Computed properties of Cd7BeSeTe7 (R3m)

This crystal was derived from Cd7ZnSeTe7 (R3m; itself made from CdTe by substitution) by replacing Zn by Be.

Method
Structure relaxed by r2SCAN in the program VASP. Also run on that structure: the hybrid HSE06 (VASP). Relaxed separately: PBEsol (VASP) and the machine-learned potential SevenNet-0.

Computing times, on virtual CPUs of a shared Intel Xeon server
Method | k-points | One run
r2SCAN (VASP) | 7×7×7 | 10 min on 16 CPUs
PBEsol (VASP) | 7×7×7 | 3.4 min on 8 CPUs
HSE06 (VASP) | 4×4×4 | 76 min on 16 CPUs
SevenNet-0 | n/a | under 1 s on 1 CPU
One run is the wall time to compute the 16-atom cell from scratch, at fixed geometry with those k-points, plus any analysis of its bands, orbitals and charges, which differs between methods. Semilocal runs correct the energies, forces and stresses of HSE06 (VASP) for a coarse k-mesh, and a single run's time leaves them out.

Spin-orbit coupling is left out of the properties listed below, though the crystal holds Te. The HSE06 k-mesh is coarse, which can put its gap about 0.05 eV off.

Structure
The crystal is trigonal (R3m). Its primitive cell in extended XYZ format, in Å:
16
Lattice="-2.2598 3.9141 0 -2.2598 -3.9141 0 2.2598 -1.3047 29.7314" pbc="T T T"
Be 0 -2.609 15.038
Se -2.26 -1.305 21.148
Cd -2.26 -1.305 29.664
Cd -2.26 1.305 3.799
Cd -2.26 -1.305 7.666
Cd 0 0 11.538
Cd -2.26 -1.305 18.498
Cd 0 0 21.925
Cd 0 -2.609 25.799
Te 0 0 2.754
Te -2.26 1.305 6.62
Te -2.26 -1.305 10.487
Te 0 0 14.371
Te 0 -2.609 17.466
Te 0 0 24.757
Te 0 -2.609 28.62

Be has 4 Te at 2.43 to 2.69 Å.

Properties
Property | r2SCAN | HSE06 | PBEsol | SevenNet-0
Band gap (eV) | 0.83 | 1.22 | 0.38 | n/a
Formation energy (eV/atom) | −0.532 | n/a | −0.357 | −0.455
Volume per atom (Å³) | 32.87 | n/a | 31.94 | 33.63
Bulk modulus (GPa) | n/a | n/a | n/a | 35
Harmonic-mean electron mass (m_e) | 0.127 | n/a | 0.071 | n/a
Harmonic-mean hole mass (m_e) | 0.29 | n/a | 0.18 | n/a

In r2SCAN the gap is direct; the valence edge is mainly Te p.

Stability
At 0 K, SevenNet-0 finds no imaginary vibration in a supercell of 64 atoms.